Relaxed structures: NbOCl2Br

In NbOCl2Br, one Br atom in 6 was replaced by S, Se or Te. All runs used one cell of 30 atoms, in which the atoms and the lattice relaxed.

NbOCl2Br (C2), relaxed in r2SCAN+D3(BJ):
{"group": "C2", "cell": {"a": 12.713, "b": 3.888, "c": 10.991, "beta": 117.02}, "sites": [["Br", "4c", 0.0975, 0.0538, 0.4008], ["Cl", "4c", 0.1036, 0.0611, 0.9528], ["Cl", "4c", 0.1818, 0.5546, 0.7237], ["Nb", "4c", 0.1182, 0.003, 0.192], ["O", "4c", 0.1071, 0.5471, 0.176]]}

NbOCl2Br (C2), relaxed in r2SCAN+D3(BJ)-ATM:
{"group": "C2", "cell": {"a": 12.799, "b": 3.892, "c": 11.031, "beta": 117.09}, "sites": [["Br", "4c", 0.0969, 0.054, 0.3994], ["Cl", "4c", 0.1028, 0.0612, 0.953], ["Cl", "4c", 0.1834, 0.5545, 0.7243], ["Nb", "4c", 0.1178, 0.0024, 0.1916], ["O", "4c", 0.1069, 0.5474, 0.1756]]}

NbOCl2Br (C2), relaxed in HSE06+D3(BJ):
{"group": "C2", "cell": {"a": 12.556, "b": 3.875, "c": 10.864, "beta": 116.93}, "sites": [["Br", "4c", 0.0975, 0.0545, 0.4018], ["Cl", "4c", 0.1042, 0.0623, 0.9524], ["Cl", "4c", 0.1803, 0.5547, 0.7234], ["Nb", "4c", 0.1187, 0, 0.1924], ["O", "4c", 0.1077, 0.548, 0.1762]]}

S substituting for Br in NbOCl2Br (C2), 1 in 6, spin-polarized, relaxed in r2SCAN+D3(BJ):
30
Lattice="6.344 -5.8342 0.2146 -6.346 -5.8362 -0.2068 5.3652 0.0072 -9.5968" pbc="T T T"
Cl 3.782 -7.565 -9.181
Cl 3.79 -3.62 -9.19
Cl 10.173 -5.595 -9.007
Nb -0.459 -5.812 -7.923
O 5.749 -9.543 -7.78
O 5.728 -5.648 -7.825
O 5.771 -1.755 -7.801
Nb 5.801 -7.762 -7.667
Nb 5.819 -3.876 -7.682
Cl 1.662 -5.602 -7.067
Cl 7.898 -7.538 -6.784
Cl 7.917 -3.718 -6.789
S -1.786 -5.675 -6.007
Br 4.422 -7.563 -5.67
Br 4.44 -3.63 -5.683
Br 0.908 -7.544 -3.882
Br 0.906 -3.707 -3.887
Br 7.25 -5.619 -3.704
Cl -2.567 -7.548 -2.798
Cl 3.781 -9.523 -2.594
Cl 3.783 -5.623 -2.585
Nb -0.478 -7.765 -1.895
Nb -0.48 -3.878 -1.894
O -0.425 -9.535 -1.759
O -0.405 -1.766 -1.758
Nb 5.884 -5.827 -1.698
O -0.419 -5.648 -1.708
Cl -4.755 -5.571 -0.667
Cl 1.547 -7.562 -0.367
Cl 1.557 -3.639 -0.372

S substituting for Br in NbOCl2Br (C2), 1 in 6, spin-polarized, relaxed in rVV10:
30
Lattice="6.247 -5.8747 0.214 -6.2484 -5.8758 -0.2003 5.2879 0.0119 -9.5855" pbc="T T T"
Cl 3.684 -7.622 -9.158
Cl 3.687 -3.639 -9.17
Cl 9.978 -5.628 -8.98
Nb -0.443 -5.833 -7.867
O 5.646 -5.686 -7.786
O 5.702 -1.767 -7.774
O 5.687 -9.607 -7.745
Nb 5.75 -3.883 -7.655
Nb 5.734 -7.796 -7.637
Cl 1.625 -9.624 -6.953
Cl 1.709 -5.638 -7.011
Cl 7.858 -7.573 -6.747
S -1.748 -5.73 -5.918
Br 4.357 -7.618 -5.599
Br 4.372 -3.638 -5.616
Br 0.881 -3.743 -3.953
Br 0.894 -7.588 -3.941
Br 7.153 -5.664 -3.759
Cl -2.6 -7.616 -2.82
Cl 3.642 -9.586 -2.624
Cl 3.662 -5.656 -2.603
Nb -0.484 -7.806 -1.911
Nb -0.499 -3.892 -1.914
O -0.417 -9.605 -1.778
O -0.408 -1.786 -1.782
Nb 5.792 -5.855 -1.711
O -0.433 -5.692 -1.73
Cl -4.633 -5.619 -0.665
Cl 1.572 -7.605 -0.376
Cl 1.575 -3.672 -0.385

S substituting for Br in NbOCl2Br (C2), 1 in 6, spin-polarized, relaxed in r2SCAN+D3(BJ)-ATM:
30
Lattice="6.3881 -5.8399 0.2149 -6.3886 -5.8401 -0.2063 5.403 0.0072 -9.6287" pbc="T T T"
Cl 3.822 -7.573 -9.212
Cl 3.828 -3.622 -9.221
Cl 10.259 -5.599 -9.038
Nb -0.459 -5.817 -7.955
O 5.766 -5.652 -7.852
O 5.793 -9.55 -7.809
O 5.812 -1.755 -7.83
Nb 5.841 -7.769 -7.696
Nb 5.855 -3.88 -7.71
Cl 1.665 -5.609 -7.101
Cl 7.939 -7.541 -6.814
Cl 7.954 -3.721 -6.817
S -1.787 -5.678 -6.041
Br 4.458 -7.573 -5.7
Br 4.472 -3.631 -5.714
Br 0.914 -7.551 -3.879
Br 0.909 -3.71 -3.885
Br 7.296 -5.625 -3.705
Cl -2.567 -7.555 -2.798
Cl 3.822 -9.532 -2.594
Cl 3.824 -5.629 -2.588
Nb -0.478 -7.773 -1.895
Nb -0.482 -3.883 -1.894
O -0.426 -9.543 -1.762
O -0.409 -1.767 -1.761
Nb 5.925 -5.833 -1.701
O -0.421 -5.652 -1.71
Cl -4.798 -5.575 -0.671
Cl 1.547 -7.566 -0.366
Cl 1.554 -3.642 -0.371

S substituting for Br in NbOCl2Br (C2), 1 in 6, spin-polarized, relaxed in HSE06+D3(BJ):
30
Lattice="6.2627 -5.8183 0.2105 -6.2619 -5.8174 -0.2056 5.2957 0.0036 -9.4902" pbc="T T T"
Cl 3.728 -7.539 -9.079
Cl 3.734 -3.609 -9.087
Cl 10.03 -5.578 -8.903
Nb -0.452 -5.81 -7.829
O 5.68 -9.513 -7.685
O 5.668 -5.632 -7.74
O 5.694 -1.75 -7.698
Nb 5.736 -7.754 -7.579
Nb 5.75 -3.881 -7.592
Cl 1.658 -5.589 -6.985
Cl 1.576 -9.522 -6.919
Cl 7.824 -7.518 -6.712
S -1.768 -5.649 -5.922
Br 4.368 -7.532 -5.596
Br 4.382 -3.638 -5.607
Br 0.9 -7.521 -3.856
Br 0.899 -3.692 -3.86
Br 7.163 -5.6 -3.673
Cl -2.551 -7.522 -2.773
Cl 3.716 -9.497 -2.574
Cl 3.711 -5.606 -2.558
Nb -0.474 -7.756 -1.882
Nb -0.475 -3.881 -1.879
O -0.425 -9.505 -1.75
Nb 5.8 -5.824 -1.686
O -0.415 -5.629 -1.699
O -0.409 -1.758 -1.748
Cl -4.688 -5.55 -0.657
Cl 1.541 -7.537 -0.371
Cl 1.547 -3.617 -0.375

Se substituting for Br in NbOCl2Br (C2), 1 in 6, spin-polarized, relaxed in r2SCAN+D3(BJ):
30
Lattice="6.3537 -5.8323 0.2204 -6.3552 -5.8337 -0.2125 5.3648 0.0071 -9.6248" pbc="T T T"
Cl 3.784 -7.565 -9.212
Cl 3.788 -3.619 -9.22
Cl 10.188 -5.59 -9.036
Nb -0.459 -5.812 -7.966
O 5.76 -9.537 -7.822
O 5.719 -5.644 -7.845
O 5.775 -1.757 -7.842
Nb 5.803 -7.759 -7.7
Nb 5.813 -3.87 -7.707
Cl 1.662 -5.605 -7.103
Cl 7.9 -7.531 -6.817
Cl 7.912 -3.715 -6.816
Se -1.854 -5.666 -5.943
Br 4.425 -7.586 -5.695
Br 4.436 -3.614 -5.706
Br 0.905 -7.54 -3.889
Br 0.905 -3.706 -3.892
Br 7.259 -5.617 -3.709
Cl -2.567 -7.557 -2.794
Cl 3.79 -9.506 -2.584
Cl 3.798 -5.624 -2.589
Nb -0.473 -7.763 -1.896
Nb -0.477 -3.875 -1.893
O -0.415 -9.533 -1.763
O -0.397 -1.766 -1.759
Nb 5.897 -5.824 -1.697
O -0.425 -5.646 -1.716
Cl -4.757 -5.568 -0.681
Cl 1.55 -7.546 -0.372
Cl 1.557 -3.652 -0.373

Se substituting for Br in NbOCl2Br (C2), 1 in 6, spin-polarized, relaxed in rVV10:
30
Lattice="6.2564 -5.87 0.221 -6.258 -5.8713 -0.2076 5.2858 0.0117 -9.6186" pbc="T T T"
Cl 3.686 -7.619 -9.194
Cl 3.68 -3.641 -9.204
Cl 9.991 -5.618 -9.017
Nb -0.442 -5.83 -7.922
O 5.704 -9.598 -7.801
O 5.63 -5.68 -7.802
O 5.695 -1.769 -7.82
Nb 5.737 -7.789 -7.677
Nb 5.735 -3.873 -7.681
Cl 1.604 -9.61 -6.992
Cl 1.707 -5.646 -7.05
Cl 7.86 -7.562 -6.784
Se -1.823 -5.703 -5.86
Br 4.36 -7.661 -5.628
Br 4.361 -3.613 -5.637
Br 0.893 -7.581 -3.95
Br 0.88 -3.74 -3.958
Br 7.157 -5.661 -3.769
Cl -2.597 -7.624 -2.818
Cl 3.651 -9.564 -2.61
Cl 3.679 -5.654 -2.611
Nb -0.476 -7.8 -1.912
Nb -0.494 -3.886 -1.912
O -0.402 -9.6 -1.781
O -0.4 -1.784 -1.781
Nb 5.805 -5.849 -1.712
O -0.438 -5.688 -1.739
Cl -4.632 -5.619 -0.684
Cl 1.578 -7.579 -0.381
Cl 1.573 -3.688 -0.383

Se substituting for Br in NbOCl2Br (C2), 1 in 6, spin-polarized, relaxed in r2SCAN+D3(BJ)-ATM:
30
Lattice="6.3969 -5.8372 0.2209 -6.3983 -5.8385 -0.2132 5.4014 0.0068 -9.6537" pbc="T T T"
Cl 3.821 -7.57 -9.241
Cl 3.825 -3.622 -9.248
Cl 10.27 -5.595 -9.065
Nb -0.462 -5.818 -7.995
O 5.757 -5.648 -7.871
O 5.815 -1.758 -7.869
O 5.798 -9.545 -7.847
Nb 5.84 -7.767 -7.727
Nb 5.85 -3.874 -7.734
Cl 1.661 -5.61 -7.136
Cl 7.937 -7.538 -6.843
Cl 7.949 -3.718 -6.842
Se -1.859 -5.673 -5.973
Br 4.457 -7.592 -5.724
Br 4.467 -3.616 -5.736
Br 0.909 -7.546 -3.887
Br 0.91 -3.708 -3.89
Br 7.305 -5.622 -3.709
Cl -2.569 -7.562 -2.796
Cl 3.832 -9.515 -2.585
Cl 3.839 -5.63 -2.591
Nb -0.475 -7.771 -1.897
Nb -0.478 -3.88 -1.895
O -0.419 -9.54 -1.766
O -0.399 -1.766 -1.762
Nb 5.939 -5.831 -1.699
O -0.426 -5.65 -1.719
Cl -4.801 -5.571 -0.683
Cl 1.548 -7.552 -0.371
Cl 1.556 -3.655 -0.373

Se substituting for Br in NbOCl2Br (C2), 1 in 6, spin-polarized, relaxed in HSE06+D3(BJ):
30
Lattice="6.2705 -5.8141 0.2164 -6.272 -5.8156 -0.2087 5.2969 0.007 -9.5164" pbc="T T T"
Cl 3.727 -7.533 -9.106
Cl 3.735 -3.603 -9.114
Cl 10.044 -5.57 -8.931
Nb -0.451 -5.807 -7.869
O 5.661 -5.624 -7.758
O 5.685 -9.504 -7.719
O 5.702 -1.751 -7.739
Nb 5.735 -7.747 -7.607
Nb 5.747 -3.871 -7.615
Cl 1.658 -5.585 -7.016
Cl 1.564 -9.513 -6.947
Cl 7.823 -7.512 -6.739
Se -1.836 -5.644 -5.856
Br 4.368 -7.543 -5.618
Br 4.381 -3.619 -5.627
Br 0.895 -7.517 -3.86
Br 0.898 -3.693 -3.865
Br 7.168 -5.595 -3.681
Cl -2.555 -7.528 -2.767
Cl 3.724 -9.474 -2.561
Cl 3.725 -5.608 -2.563
Nb -0.473 -7.751 -1.88
Nb -0.472 -3.876 -1.878
O -0.421 -9.501 -1.75
Nb 5.813 -5.818 -1.686
O -0.422 -5.626 -1.705
O -0.396 -1.757 -1.748
Cl -4.689 -5.542 -0.671
Cl 1.54 -7.523 -0.373
Cl 1.549 -3.632 -0.376

Te substituting for Br in NbOCl2Br (C2), 1 in 6, spin-polarized, relaxed in r2SCAN+D3(BJ):
30
Lattice="6.3807 -5.8281 0.2256 -6.3844 -5.8318 -0.2191 5.3826 0.0069 -9.7174" pbc="T T T"
Cl 3.802 -7.563 -9.308
Cl 3.804 -3.617 -9.312
Cl 10.243 -5.584 -9.139
Nb -0.446 -5.813 -8.089
O 5.789 -9.529 -7.93
O 5.727 -5.638 -7.926
O 5.796 -1.762 -7.95
Nb 5.821 -7.753 -7.797
Nb 5.82 -3.861 -7.791
Cl 1.676 -5.61 -7.217
Cl 7.92 -7.527 -6.914
Cl 7.922 -3.707 -6.905
Te -1.949 -5.65 -5.888
Br 4.446 -7.617 -5.78
Br 4.447 -3.607 -5.782
Br 0.893 -7.531 -3.903
Br 0.902 -3.706 -3.901
Br 7.265 -5.611 -3.737
Cl -2.57 -7.571 -2.788
Cl 3.819 -9.472 -2.566
Cl 3.828 -5.63 -2.6
Nb -0.468 -7.761 -1.895
Nb -0.468 -3.869 -1.89
O -0.406 -9.531 -1.772
O -0.379 -1.764 -1.762
Nb 5.928 -5.819 -1.705
O -0.434 -5.642 -1.729
Cl -4.77 -5.56 -0.714
Cl 1.551 -7.528 -0.379
Cl 1.559 -3.673 -0.373

Te substituting for Br in NbOCl2Br (C2), 1 in 6, spin-polarized, relaxed in rVV10:
30
Lattice="6.2817 -5.8621 0.2254 -6.2841 -5.8645 -0.2164 5.3006 0.0086 -9.713" pbc="T T T"
Cl 3.699 -7.619 -9.293
Cl 3.692 -3.636 -9.298
Cl 10.044 -5.613 -9.124
Nb -0.417 -5.826 -8.056
O 5.732 -9.586 -7.915
O 5.623 -5.673 -7.874
O 5.721 -1.775 -7.933
Nb 5.749 -7.779 -7.776
Nb 5.735 -3.861 -7.763
Cl 1.724 -5.647 -7.158
Cl 1.583 -9.6 -7.094
Cl 7.874 -7.552 -6.886
Te -1.915 -5.679 -5.821
Br 4.376 -7.713 -5.711
Br 4.369 -3.586 -5.711
Br 0.879 -7.565 -3.967
Br 0.876 -3.741 -3.97
Br 7.151 -5.651 -3.806
Cl -2.597 -7.637 -2.818
Cl 3.682 -9.516 -2.595
Cl 3.707 -5.66 -2.625
Nb -0.469 -7.792 -1.911
Nb -0.482 -3.876 -1.906
O -0.388 -9.592 -1.791
O -0.453 -5.681 -1.752
O -0.375 -1.781 -1.783
Nb 5.834 -5.838 -1.722
Cl -4.636 -5.606 -0.725
Cl 1.578 -7.549 -0.388
Cl 1.575 -3.718 -0.381

Te substituting for Br in NbOCl2Br (C2), 1 in 6, spin-polarized, relaxed in r2SCAN+D3(BJ)-ATM:
30
Lattice="6.4252 -5.8332 0.2277 -6.4282 -5.8362 -0.2214 5.4174 0.0065 -9.7438" pbc="T T T"
Cl 3.838 -7.568 -9.333
Cl 3.842 -3.62 -9.338
Cl 10.324 -5.59 -9.163
Nb -0.452 -5.819 -8.118
O 5.825 -9.537 -7.953
O 5.767 -5.643 -7.952
O 5.837 -1.763 -7.974
Nb 5.858 -7.761 -7.822
Nb 5.859 -3.866 -7.817
Cl 1.67 -5.613 -7.248
Cl 7.956 -7.535 -6.936
Cl 7.96 -3.71 -6.927
Te -1.961 -5.658 -5.918
Br 4.477 -7.619 -5.809
Br 4.48 -3.61 -5.811
Br 0.897 -7.539 -3.9
Br 0.907 -3.708 -3.898
Br 7.313 -5.616 -3.734
Cl -2.572 -7.573 -2.79
Cl 3.863 -9.483 -2.567
Cl 3.869 -5.636 -2.6
Nb -0.472 -7.768 -1.896
Nb -0.469 -3.873 -1.891
O -0.412 -9.538 -1.773
O -0.383 -1.764 -1.764
Nb 5.969 -5.825 -1.705
O -0.435 -5.646 -1.729
Cl -4.817 -5.562 -0.719
Cl 1.55 -7.536 -0.379
Cl 1.559 -3.674 -0.373

Te substituting for Br in NbOCl2Br (C2), 1 in 6, spin-polarized, relaxed in HSE06+D3(BJ):
30
Lattice="6.289 -5.809 0.219 -6.2923 -5.8124 -0.2132 5.3104 0.0063 -9.5954" pbc="T T T"
Cl 3.743 -7.534 -9.188
Cl 3.744 -3.6 -9.191
Cl 10.087 -5.56 -9.024
Nb -0.433 -5.809 -7.977
O 5.716 -9.495 -7.818
O 5.662 -5.617 -7.823
O 5.72 -1.757 -7.836
Nb 5.751 -7.741 -7.692
Nb 5.748 -3.862 -7.684
Cl 1.676 -5.593 -7.11
Cl 7.84 -7.503 -6.824
Cl 7.841 -3.689 -6.814
Te -1.924 -5.628 -5.796
Br 4.388 -7.578 -5.69
Br 4.388 -3.607 -5.689
Br 0.883 -7.503 -3.875
Br 0.89 -3.692 -3.874
Br 7.165 -5.59 -3.711
Cl -2.558 -7.546 -2.759
Cl 3.75 -5.609 -2.578
Cl 3.739 -9.436 -2.543
Nb -0.466 -7.747 -1.88
Nb -0.467 -3.868 -1.874
O -0.406 -9.496 -1.76
Nb 5.837 -5.812 -1.694
O -0.437 -5.62 -1.717
O -0.381 -1.755 -1.75
Cl -4.691 -5.535 -0.703
Cl 1.542 -7.498 -0.381
Cl 1.548 -3.654 -0.375
